Relaxed structures: BiF3

In BiF3, a fraction x of the F atoms was replaced by Cl. Every composition used one cell of 8 atoms with 6 of these sites, and the atoms and the lattice relaxed.

BiF3 (Pm-3m), relaxed in r2SCAN (VASP):
{"group": "Pm-3m", "cell": {"a": 4.529}, "sites": [["Bi", "1a", 0, 0, 0], ["F", "3d", 0, 0, 0.5]]}

BiF3 (Pm-3m), relaxed in PBE (GPAW):
{"group": "Pm-3m", "cell": {"a": 4.552}, "sites": [["Bi", "1a", 0, 0, 0], ["F", "3d", 0, 0, 0.5]]}

BiClF2 (P4/mmm), relaxed in r2SCAN (VASP):
{"group": "P4/mmm", "cell": {"a": 4.514, "c": 5.422}, "sites": [["Bi", "1a", 0, 0, 0], ["Cl", "1b", 0, 0, 0.5], ["F", "2f", 0, 0.5, 0]]}

BiClF2 (P4/mmm), relaxed in PBEsol (VASP):
{"group": "P4/mmm", "cell": {"a": 4.505, "c": 5.386}, "sites": [["Bi", "1a", 0, 0, 0], ["Cl", "1b", 0, 0, 0.5], ["F", "2f", 0, 0.5, 0]]}

BiClF2 (P4/mmm), relaxed in PBE (CP2K):
{"group": "P4/mmm", "cell": {"a": 4.583, "c": 5.488}, "sites": [["Bi", "1a", 0, 0, 0], ["Cl", "1b", 0, 0, 0.5], ["F", "2f", 0, 0.5, 0]]}

BiCl2F (P4/mmm), relaxed in r2SCAN (VASP):
{"group": "P4/mmm", "cell": {"a": 5.405, "c": 4.503}, "sites": [["Bi", "1a", 0, 0, 0], ["Cl", "2f", 0, 0.5, 0], ["F", "1b", 0, 0, 0.5]]}

BiCl2F (P4/mmm), relaxed in PBEsol (VASP):
{"group": "P4/mmm", "cell": {"a": 5.371, "c": 4.499}, "sites": [["Bi", "1a", 0, 0, 0], ["Cl", "2f", 0, 0.5, 0], ["F", "1b", 0, 0, 0.5]]}

BiCl2F (P4/mmm), relaxed in PBE (GPAW):
{"group": "P4/mmm", "cell": {"a": 5.437, "c": 4.538}, "sites": [["Bi", "1a", 0, 0, 0], ["Cl", "2f", 0, 0.5, 0], ["F", "1b", 0, 0, 0.5]]}

Bi2Cl5F (I4/mmm), unstable to distortion according to a learned potential, relaxed in PBEsol (VASP):
{"group": "I4/mmm", "cell": {"a": 7.577, "c": 9.864}, "sites": [["Bi", "4e", 0, 0, 0.2307], ["Cl", "2b", 0, 0, 0.5], ["Cl", "8f", 0.25, 0.25, 0.25], ["F", "2a", 0, 0, 0]]}

Bi2Cl5F (I4/mmm), unstable to distortion according to a learned potential, relaxed in PBE (CP2K):
{"group": "I4/mmm", "cell": {"a": 7.723, "c": 10.038}, "sites": [["Bi", "4e", 0, 0, 0.2692], ["Cl", "2a", 0, 0, 0], ["Cl", "8f", 0.25, 0.25, 0.25], ["F", "2b", 0, 0, 0.5]]}

BiCl3 (Pm-3m), relaxed in r2SCAN (VASP):
{"group": "Pm-3m", "cell": {"a": 5.394}, "sites": [["Bi", "1a", 0, 0, 0], ["Cl", "3d", 0, 0, 0.5]]}

BiCl3 (Pm-3m), relaxed in PBEsol (VASP):
{"group": "Pm-3m", "cell": {"a": 5.363}, "sites": [["Bi", "1a", 0, 0, 0], ["Cl", "3d", 0, 0, 0.5]]}

BiCl3 (Pm-3m), relaxed in PBE (CP2K):
{"group": "Pm-3m", "cell": {"a": 5.463}, "sites": [["Bi", "1a", 0, 0, 0], ["Cl", "3d", 0, 0, 0.5]]}
